Relaxed structures: V2CP

The amount of Cr in V2CP was varied, by putting it in place of one V atom in cells of 32 and 8 atoms. In each cell the atoms and the lattice relaxed.

V2CP (P63/mmc), relaxed in PBEsol (Quantum ESPRESSO):
{"group": "P6_3/mmc", "cell": {"a": 3.034, "c": 10.812}, "sites": [["C", "2a", 0, 0, 0], ["P", "2d", "1/3", "2/3", 0.75], ["V", "4f", "1/3", "2/3", 0.0981]]}

Cr substituting for V in V2CP (P63/mmc), 6.25% Cr, spin-polarized, relaxed in PBEsol (Quantum ESPRESSO):
{"group": "P3m1", "cell": {"a": 6.051, "c": 10.828}, "sites": [["C", "1b", "1/3", "2/3", 0.0004], ["C", "1b", "1/3", "2/3", 0.4989], ["C", "3d", 0.3329, 0.1665, 0.4993], ["C", "3d", 0.3349, 0.1674, 0.9999], ["Cr", "1a", 0, 0, 0.4076], ["P", "1a", 0, 0, 0.7497], ["P", "1c", "2/3", "1/3", 0.2506], ["P", "3d", 0.1627, 0.3255, 0.2509], ["P", "3d", 0.5, 0.0001, 0.7496], ["V", "1a", 0, 0, 0.0949], ["V", "1c", "2/3", "1/3", 0.5979], ["V", "1c", "2/3", "1/3", 0.9018], ["V", "3d", 0.0004, 0.5002, 0.0991], ["V", "3d", 0.0004, 0.5002, 0.4015], ["V", "3d", 0.1666, 0.3333, 0.5977], ["V", "3d", 0.167, 0.3341, 0.9015]]}

Cr substituting for V in V2CP (P63/mmc), 25% Cr, relaxed in PBEsol (Quantum ESPRESSO):
8
Lattice="3.0179 0 0 -1.509 2.6136 0 0 0 10.7634" pbc="T T T"
C 0 0 0.009
V 0 1.742 1.076
P 1.509 0.871 2.737
Cr 0 1.742 4.36
C 0 0 5.326
V 1.509 0.871 6.403
P 0 1.742 8.052
V 1.509 0.871 9.707
